Relaxed structures: W4SSe7

One point defect at a time was put into W4SSe7: Se-on-W antisite (site 1 of 4); W vacancy (site 2 of 4); S interstitial. The perfect cell has 36 atoms. Its lattice was held, and the atoms relaxed.

A neutral Se-on-W antisite (site 1 of 4) in W4SSe7 (P3m1), 36-atom cell, spin-polarized, relaxed in PBE+D3(BJ) (VASP):
36
Lattice="0 5.6532 0 -4.8958 -2.8266 0 0 0 25.4181" pbc="T T T"
Se -3.284 -1.874 1.516
Se -1.651 0.953 1.517
Se -0.019 3.779 1.517
W -1.652 -0.932 3.21
W -3.284 1.896 3.21
W -0.019 1.895 3.212
Se -3.283 -1.874 4.907
Se -1.651 0.953 4.902
Se -0.02 3.779 4.902
Se -1.544 -0.819 7.902
Se -3.327 1.746 7.902
Se -0.079 1.929 7.896
Se -2.744 3.468 9.639
W -1.623 1.005 9.664
W -0.051 3.728 9.664
S -1.521 -0.795 11.228
S -3.337 1.714 11.228
S -0.067 1.922 11.171
Se -3.274 -1.879 14.098
Se -1.639 0.949 14.104
Se -0.01 3.77 14.104
W -1.642 -0.938 15.794
W -3.273 1.889 15.794
W -0.008 1.889 15.796
Se -3.272 -1.88 17.489
Se -1.642 0.947 17.488
Se -0.009 3.774 17.488
Se -1.645 -0.935 20.518
Se -3.277 1.891 20.518
Se -0.013 1.891 20.518
W -3.277 -1.878 22.212
W -1.645 0.949 22.212
W -0.013 3.776 22.212
Se -1.645 -0.935 23.905
Se -3.277 1.891 23.905
Se -0.013 1.891 23.905

A neutral W vacancy (site 2 of 4) in W4SSe7 (P3m1), 36-atom cell, spin-polarized, relaxed in PBE+D3(BJ) (VASP):
{"group": "P31m", "cell": {"a": 5.653, "c": 25.418}, "sites": [["S", "1a", 0, 0, 0.439], ["S", "2b", "1/3", "2/3", 0.4391], ["Se", "1a", 0, 0, 0.3123], ["Se", "1a", 0, 0, 0.8085], ["Se", "1a", 0, 0, 0.9414], ["Se", "2b", "1/3", "2/3", 0.3119], ["Se", "2b", "1/3", "2/3", 0.8083], ["Se", "2b", "1/3", "2/3", 0.9419], ["Se", "3c", 0, 0.3257, 0.1911], ["Se", "3c", 0, 0.3258, 0.0614], ["Se", "3c", 0, 0.3333, 0.6886], ["Se", "3c", 0, 0.3333, 0.5554], ["W", "1a", 0, 0, 0.6219], ["W", "2b", "1/3", "2/3", 0.126], ["W", "2b", "1/3", "2/3", 0.6219], ["W", "3c", 0, 0.3339, 0.3793], ["W", "3c", 0, 0.3342, 0.875]]}

A neutral S interstitial in W4SSe7 (P3m1), 36-atom cell, relaxed in PBE+D3(BJ) (VASP):
37
Lattice="0 5.6532 0 -4.8958 -2.8266 0 0 0 25.4181" pbc="T T T"
Se -3.388 -1.813 1.036
Se -1.768 1.016 0.979
Se -0.132 3.85 0.979
W -1.704 -0.826 2.687
W -3.401 1.889 2.687
W -0.19 1.994 2.671
S -3.394 -1.809 4.044
Se -1.757 1.026 4.424
Se -0.136 3.835 4.424
Se -3.888 -1.524 6.194
Se -3.087 1.783 8.378
Se -1.456 4.608 8.378
Se -4.738 -1.033 8.52
W -1.505 0.811 10.113
W -4.719 0.898 10.113
W -3.05 3.645 10.11
S -4.728 -1.039 11.589
S -3.092 1.787 11.639
S -1.462 4.611 11.639
Se -4.823 0.898 14.28
Se -1.558 0.901 14.28
Se -3.193 3.728 14.278
W -4.826 -0.982 15.958
W -3.195 1.845 15.956
W -1.563 4.671 15.956
Se -4.83 0.905 17.633
Se -1.567 0.904 17.633
Se -3.198 3.731 17.633
Se -1.667 -0.921 20.347
Se -3.3 1.904 20.347
Se -0.037 1.905 20.346
W -3.304 -1.861 22.024
W -1.671 0.965 22.026
W -0.039 3.791 22.026
Se -1.677 -0.918 23.7
Se -3.307 1.912 23.7
Se -0.04 1.908 23.703
